Relaxed structures: NaMgSb

Superlattices of NaMgSb and NaMgP were built with (001) interfaces. Each has n planes of Sb and then n of P, and n was varied. Each stands free: its atoms and lattice relaxed, so the two kinds of layer share one in-plane lattice. The two pure crystals are given unstrained, in the same structure.

NaMgSb (P4/nmm), relaxed in LAK (VASP):
{"group": "P4/nmm", "origin": 2, "cell": {"a": 4.638, "c": 7.751}, "sites": [["Mg", "2a", 0.25, 0.75, 0], ["Na", "2c", 0.25, 0.25, 0.628], ["Sb", "2c", 0.25, 0.25, 0.2264]]}

NaMgSb (P4/nmm), relaxed in optB88-vdW (SIESTA):
{"group": "P4/nmm", "origin": 2, "cell": {"a": 4.644, "c": 7.677}, "sites": [["Mg", "2a", 0.25, 0.75, 0], ["Na", "2c", 0.25, 0.25, 0.6417], ["Sb", "2c", 0.25, 0.25, 0.2292]]}

Na2Mg2SbP (P4mm), 1 + 1 superlattice, relaxed in r2SCAN (VASP):
{"group": "P4mm", "cell": {"a": 4.465, "c": 7.287}, "sites": [["Mg", "2c", 0, 0.5, 0.9836], ["Na", "1a", 0, 0, 0.643], ["Na", "1b", 0.5, 0.5, 0.3754], ["P", "1b", 0.5, 0.5, 0.7899], ["Sb", "1a", 0, 0, 0.2246]]}

Na2Mg2SbP (P4mm), 1 + 1 superlattice, relaxed in PBEsol (VASP):
{"group": "P4mm", "cell": {"a": 4.446, "c": 7.29}, "sites": [["Mg", "2c", 0, 0.5, 0.9834], ["Na", "1a", 0, 0, 0.6441], ["Na", "1b", 0.5, 0.5, 0.3754], ["P", "1b", 0.5, 0.5, 0.7876], ["Sb", "1a", 0, 0, 0.2262]]}

Na2Mg2SbP (P4/nmm), 2 + 2 superlattice, relaxed in PBEsol (VASP):
{"group": "P4/nmm", "origin": 2, "cell": {"a": 4.461, "c": 14.488}, "sites": [["Mg", "2a", 0.25, 0.75, 0], ["Mg", "2b", 0.25, 0.75, 0.5], ["Na", "2c", 0.25, 0.25, 0.3343], ["Na", "2c", 0.25, 0.25, 0.8003], ["P", "2c", 0.25, 0.25, 0.5954], ["Sb", "2c", 0.25, 0.25, 0.1228]]}

Na2Mg2SbP (P4/nmm), 2 + 2 superlattice, relaxed in LAK (VASP):
{"group": "P4/nmm", "origin": 2, "cell": {"a": 4.485, "c": 14.48}, "sites": [["Mg", "2a", 0.25, 0.75, 0], ["Mg", "2b", 0.25, 0.75, 0.5], ["Na", "2c", 0.25, 0.25, 0.3338], ["Na", "2c", 0.25, 0.25, 0.7971], ["P", "2c", 0.25, 0.25, 0.5942], ["Sb", "2c", 0.25, 0.25, 0.1235]]}

Na2Mg2SbP (P4/nmm), 2 + 2 superlattice, relaxed in optB88-vdW (SIESTA):
{"group": "P4/nmm", "origin": 2, "cell": {"a": 4.498, "c": 14.576}, "sites": [["Mg", "2a", 0.25, 0.75, 0], ["Mg", "2b", 0.25, 0.75, 0.5], ["Na", "2c", 0.25, 0.25, 0.3343], ["Na", "2c", 0.25, 0.25, 0.8001], ["P", "2c", 0.25, 0.25, 0.5965], ["Sb", "2c", 0.25, 0.25, 0.1233]]}

NaMgP (P4/nmm), relaxed in optB88-vdW (SIESTA):
{"group": "P4/nmm", "origin": 2, "cell": {"a": 4.315, "c": 6.935}, "sites": [["Mg", "2a", 0.25, 0.75, 0], ["Na", "2c", 0.25, 0.25, 0.6307], ["P", "2c", 0.25, 0.25, 0.214]]}
